Cs2NiTe2 (C2/m)

This crystal was derived from Cs2PdTe2 (Immm) by replacing Pd by Ni.

How was it computed?
PBEsol: plane-wave DFT (VASP), gave the structure
HSE06: hybrid DFT (VASP), at the PBEsol geometry
MACE-MPA-0: machine-learned potential, relaxed for itself
r2SCAN: meta-GGA DFT (GPAW), at the PBEsol geometry

Computing times, on virtual CPUs of a shared Intel Xeon server
Method | k-points | One run
PBEsol (VASP) | 10×6×6 | not given
r2SCAN (GPAW) | 10×6×6 | 9.3 min on 8 CPUs
OFR2 (VASP) | 10×6×6 | not given
DD-r2SCANH (VASP) | 6×3×3 | not given
HSE06 (VASP) | 10×6×6 | not given
MACE-MPA-0 | n/a | under 1 s on 1 CPU
One run is the wall time to compute the 5-atom cell from scratch, at fixed geometry with those k-points, plus any analysis of its bands, orbitals and charges, which differs between methods. HSE06 (VASP) takes its exact exchange from every second k-point along each axis. One run of DD-r2SCANH (VASP) leaves out the run for its permittivity.

The relaxed crystal lies within 0.1 Å of the higher symmetry Immm. In a test of crystals so near a higher symmetry, about one in twenty had stopped over 1 meV per atom short of its minimum. The properties listed below are for a state with no moment on Ni. Spin-orbit coupling is left out of the properties listed below, though the crystal holds Te.

Where are the atoms?
The crystal is monoclinic (C2/m). Its primitive cell in POSCAR format:
Cs2NiTe2
1.0
-3.8779 0 -0.0187
-1.9656 4.0918 -5.5939
-1.9656 -4.0918 -5.5939
Ni Te Cs
1 2 2
Direct
0.5 0 0
0 0.1977 0.8023
0 0.8023 0.1977
0.3011 0.6949 0.6949
0.6989 0.3051 0.3051

What is known of its stability?
At 0 K, MACE-MPA-0 finds almost no stiffness against one strain.

What does the calculation predict?
Band gap (eV): PBEsol gives 0.42, HSE06 gives 1.49, r2SCAN gives 0.81
Formation energy (eV/atom): PBEsol gives −0.667, MACE-MPA-0 gives −0.659
Volume per atom (Å³): PBEsol gives 35.44, MACE-MPA-0 gives 38.07
Harmonic-mean electron mass (m_e): PBEsol gives 0.747
Harmonic-mean hole mass (m_e): PBEsol gives 1.56

In PBEsol the gap is indirect; the valence edge is mainly Ni d; the conduction edge is mainly Ni d and Te p.